Relaxed structures: SnHfO3

Sheets with different numbers of (0001) layers were taken from layered SnHfO3, stacked as in the bulk. Indices refer to the conventional cell of the ordered crystal (R-3). Each sheet stands free in vacuum, and its atoms and in-plane lattice relaxed.

SnHfO3 (R-3), relaxed in rev-vdW-DF2 (VASP):
{"group": "R-3", "cell": {"a": 5.413, "c": 20.386}, "sites": [["Hf", "6c", 0, 0, 0.3331], ["O", "18f", 0.0006, 0.6527, 0.0541], ["Sn", "6c", 0, 0, 0.1083]]}

A sheet of SnHfO3 (R-3), 1 layer, relaxed in rev-vdW-DF2 (VASP):
10
Lattice="5.4018 0 0 -2.7009 4.6781 0 0 0 17.4142" pbc="T T F"
Sn 0 0 6.494
O 1.874 0 7.602
O -0.937 1.623 7.602
O 1.764 3.055 7.602
Hf 2.701 1.559 8.707
Hf 0 3.119 8.707
O 3.528 0 9.812
O 0.937 1.623 9.812
O -1.764 3.055 9.812
Sn 0 0 10.92

A sheet of SnHfO3 (R-3), 2 layers, relaxed in rev-vdW-DF2 (VASP):
20
Lattice="5.4056 0 0 -2.7028 4.6814 0 0 0 24.2094" pbc="T T F"
Sn 0 0 6.45
O -0.937 1.624 7.557
O 1.765 3.058 7.557
O -0.828 4.68 7.557
Hf 2.703 1.56 8.658
Hf 0 3.121 8.663
O 3.526 0.001 9.766
O 0.941 1.627 9.766
O 3.641 3.053 9.766
Sn 0 0 10.873
Sn 0 3.121 13.337
O 1.765 0.068 14.443
O 4.465 1.494 14.443
O 1.879 3.119 14.443
Hf 0 0 15.546
Hf 2.703 1.56 15.551
O 3.641 0.063 16.653
O 0.937 1.497 16.653
O 3.531 3.122 16.653
Sn 0 3.121 17.759
